Monoclinic PdNi3Ag2Sn2 from first principles

The starting structure is that of Ag3Sn (Pmmn), with 1/2 of the Ag replaced by Ni and 1/6 of the Ag replaced by Pd in one ordered arrangement.

How was it computed?
We optimised the atoms and lattice with plane-wave PBE in VASP, keeping the symmetry. For comparison we relaxed it with the machine-learned potential SevenNet-0.

Computing times, on virtual CPUs of a shared server
Method | k-points | One run
PBE (VASP) | 8×8×6 | 2.3 min on 4 CPUs
revTPSS (VASP) | 8×8×6 | 8.4 min on 4 CPUs
SevenNet-0 | n/a | under 1 s on 1 CPU
One run is the wall time to compute the 8-atom cell from scratch, at fixed geometry with those k-points, plus any analysis of its bands, orbitals and charges, which differs between methods.

The density of states is a broadened average over interpolated bands, and can be 20% or more from the value at the Fermi level itself. The properties listed below are for a state with no moment on Ni. The k-mesh alone can make changes of about 3% in the density of states, so its trend here is hardly resolved.

Where are the atoms?
data_PdNi3Ag2Sn2
_symmetry_space_group_name_H-M 'Pm'
_symmetry_Int_Tables_number 6
_cell_length_a 4.686
_cell_length_b 4.478
_cell_length_c 5.946
_cell_angle_alpha 90
_cell_angle_beta 90.38
_cell_angle_gamma 90
loop_
_atom_site_label
_atom_site_fract_x
_atom_site_fract_y
_atom_site_fract_z
Ni1 0.1836 0 0.2531
Ni2 0.8286 0.5 0.2564
Ni3 0.7961 0.5 0.7497
Pd1 0.6874 0 0.492
Ag1 0.3018 0.5 0.0017
Ag2 0.178 0 0.7448
Sn1 0.7055 0 0.0219
Sn2 0.3191 0.5 0.4805

What does the calculation predict?
Property | PBE | SevenNet-0
Formation energy (eV/atom) | −0.077 | −0.103
Volume per atom (Å³) | 15.60 | 15.58
Bulk modulus (GPa) | n/a | 121
Density of states at E_F (states/eV per atom) | 0.59 | n/a

It has no band gap in PBE, and the states at the Fermi level are mainly Ni d.

What is known of its stability?
At 0 K, SevenNet-0 finds no imaginary vibration in a supercell of 64 atoms.